Relaxed structures: VFePd4

In VFePd4, every Pd atom was replaced by Ni, Cu or Au. Each began in the structure of VFePd4, and the atoms and the lattice relaxed within its symmetry.

VFePd4 (Cmmm), spin-polarized, relaxed in r2SCAN (doubtful):
{"group": "Cmmm", "cell": {"a": 3.88, "b": 11.393, "c": 3.887}, "sites": [["Fe", "2c", 0, 0.5, 0.5], ["Pd", "4i", 0, 0.3424, 0], ["Pd", "4j", 0, 0.1597, 0.5], ["V", "2a", 0, 0, 0]]}

VFeNi4 (Cmmm), spin-polarized, relaxed in r2SCAN (doubtful):
{"group": "Cmmm", "cell": {"a": 3.517, "b": 10.605, "c": 3.54}, "sites": [["Fe", "2c", 0, 0.5, 0.5], ["Ni", "4i", 0, 0.3336, 0], ["Ni", "4j", 0, 0.168, 0.5], ["V", "2a", 0, 0, 0]]}

VFeCu4 (Cmmm), spin-polarized, relaxed in r2SCAN (doubtful):
{"group": "Cmmm", "cell": {"a": 3.572, "b": 11.35, "c": 3.546}, "sites": [["Cu", "4i", 0, 0.3313, 0], ["Cu", "4j", 0, 0.1706, 0.5], ["Fe", "2c", 0, 0.5, 0.5], ["V", "2a", 0, 0, 0]]}

VFeAu4 (started in Cmmm), spin-polarized, relaxed in r2SCAN (doubtful):
{"group": "Pmmm", "cell": {"a": 4.112, "b": 4.119, "c": 11.64}, "sites": [["Au", "2q", 0, 0, 0.3432], ["Au", "2r", 0, 0.5, 0.1571], ["Au", "2s", 0.5, 0, 0.156], ["Au", "2t", 0.5, 0.5, 0.3429], ["Fe", "1f", 0.5, 0.5, 0], ["Fe", "1g", 0, 0.5, 0.5], ["V", "1a", 0, 0, 0], ["V", "1d", 0.5, 0, 0.5]]}

VFeNi4 (Cmmm), held on the lattice of VFePd4, spin-polarized, relaxed in PBEsol (doubtful):
{"group": "Cmmm", "cell": {"a": 3.823, "b": 11.259, "c": 3.834}, "sites": [["Fe", "2c", 0, 0.5, 0.5], ["Ni", "4i", 0, 0.3414, 0], ["Ni", "4j", 0, 0.1625, 0.5], ["V", "2a", 0, 0, 0]]}
